Relaxed structures: YBi2

In YBi2, every Y atom was replaced by La, Nd or Lu. Each began in the structure of YBi2, and the atoms and the lattice relaxed within its symmetry.

LaBi2 (Cmce), held on the lattice of YBi2, relaxed in PBEsol (VASP):
{"group": "Cmce", "cell": {"a": 6.393, "b": 6.274, "c": 17.49}, "sites": [["Bi", "8e", 0.25, 0.1275, 0.75], ["Bi", "8f", 0, 0.1357, 0.0719], ["La", "8f", 0, 0.1363, 0.395]]}
